Monoclinic La2Pt8Cu2Al3Ga from first principles

La2Pt8Cu2Al3Ga was derived from LaPt4CuAl2 (R-3m) by replacing 25% of the Al by Ga in an ordered pattern.

The geometry is from r2SCAN (VASP, 500 eV cutoff) under symmetry constraints. Values from PBEsol (Quantum ESPRESSO) and the machine-learned potential PET-OMat-S follow a separate relaxation.

Computing times, on virtual CPUs of a shared Intel Xeon server
Method | k-points | One run
r2SCAN (VASP) | 7×4×4 | not given
PBEsol (Quantum ESPRESSO) | 7×4×4 | 9.1 min on 16 CPUs
PET-OMat-S | n/a | under 1 s on 1 CPU
One run is the wall time to compute the 16-atom cell from scratch, at fixed geometry with those k-points, plus any analysis of its bands, orbitals and charges, which differs between methods.

The density of states is a broadened average over interpolated bands, and can be 20% or more from the value at the Fermi level itself.

The crystal is monoclinic (Pm). Its primitive cell in POSCAR format:
La2Pt8Cu2Al3Ga
1.0
-2.1228 -3.6768 0
-6.3424 3.6618 -0.0156
2.0979 -1.2112 -8.9394
Ga Al Cu La Pt
1 3 2 2 8
Direct
0 0.7622 0.2902
0.5 0.2683 0.3022
0 0.2325 0.6993
0.5 0.7343 0.7004
0.5 0.0018 0.5018
0 0.4989 0.5001
0 0.0009 0
0.5 0.499 0.9995
0 0.8656 0.5988
0.5 0.367 0.6006
0 0.1337 0.401
0.5 0.6349 0.4031
0.5 0.0952 0.7848
0 0.5945 0.7841
0.5 0.9087 0.2175
0 0.4025 0.2164

At 0 K, PET-OMat-S finds no imaginary vibration in a supercell of 32 atoms.

Property | Method and value
Formation energy (eV/atom) | r2SCAN gives −0.931, PBEsol gives −0.821, PET-OMat-S gives −0.853
Volume per atom (Å³) | r2SCAN gives 17.38, PBEsol gives 17.00, PET-OMat-S gives 17.69
Bulk modulus (GPa) | PET-OMat-S gives 130
Density of states within 0.4 eV of E_F (states/eV per atom) | r2SCAN gives 0.39, PBEsol gives 0.42

It has no band gap in r2SCAN.